Relaxed structures: TaCrN

Films of TaCrN with (100) faces were cut to different thicknesses. Each has the bulk's composition, and bare surfaces. Indices refer to the conventional cell of the ordered crystal (P4/nmm). The in-plane lattice was held at the bulk's, and all atoms relaxed.

TaCrN (P4/nmm), relaxed in PBEsol (VASP):
{"group": "P4/nmm", "origin": 2, "cell": {"a": 2.993, "c": 7.287}, "sites": [["Cr", "2c", 0.25, 0.25, 0.9143], ["N", "2c", 0.25, 0.25, 0.6349], ["Ta", "2c", 0.25, 0.25, 0.3218]]}

The (100) surface of TaCrN (P4/nmm), 4.5 Å film, spin-polarized, relaxed in PBEsol (VASP) (doubtful):
9
Lattice="2.9928 0 0 0 7.2874 0 0 0 15.9928" pbc="T T F"
N 0 4.644 6.421
Ta 0 2.667 6.559
Cr 0 6.573 6.64
Cr 1.496 0.484 7.996
N 1.496 2.496 7.996
Ta 1.496 4.75 7.996
Ta 0 2.667 9.434
Cr 0 6.573 9.353
N 0 4.644 9.572

The (100) surface of TaCrN (P4/nmm), 6.0 Å film, relaxed in PBEsol (VASP):
12
Lattice="2.9928 0 0 0 7.2874 0 0 0 17.4893" pbc="T T F"
N 0 4.727 6.448
Ta 0 2.73 6.514
Cr 0 6.669 6.729
Cr 1.496 0.591 7.939
N 1.496 2.616 7.95
Ta 1.496 4.886 7.988
Ta 0 2.401 9.501
N 0 4.672 9.539
Cr 0 6.696 9.55
Cr 1.496 0.619 10.76
N 1.496 2.56 11.041
Ta 1.496 4.557 10.976

The (100) surface of TaCrN (P4/nmm), 7.5 Å film, relaxed in PBEsol (VASP):
15
Lattice="2.9928 0 0 0 7.2874 0 0 0 18.9857" pbc="T T F"
N 0 4.684 6.422
Ta 0 2.693 6.504
Cr 0 6.615 6.715
Cr 1.496 0.535 7.979
N 1.496 2.567 7.967
Ta 1.496 4.832 7.976
Ta 0 2.319 9.493
N 0 4.579 9.493
Cr 0 6.608 9.493
Cr 1.496 0.535 11.007
N 1.496 2.567 11.018
Ta 1.496 4.832 11.01
Cr 0 6.615 12.271
Ta 0 2.693 12.482
N 0 4.684 12.563
